Relaxed structures: TiSi3C4

In TiSi3C4, every Ti atom was replaced by Nb or Hf. Each began in the structure of TiSi3C4, and the atoms and the lattice relaxed within its symmetry.

HfSi3C4 (P-4m2), held on the lattice of TiSi3C4, relaxed in PBEsol (VASP):
{"group": "P-4m2", "cell": {"a": 3.128, "c": 8.981}, "sites": [["C", "2g", 0, 0.5, 0.1535], ["C", "2g", 0, 0.5, 0.6155], ["Hf", "1a", 0, 0, 0], ["Si", "1d", 0, 0, 0.5], ["Si", "2f", 0.5, 0.5, 0.2668]]}
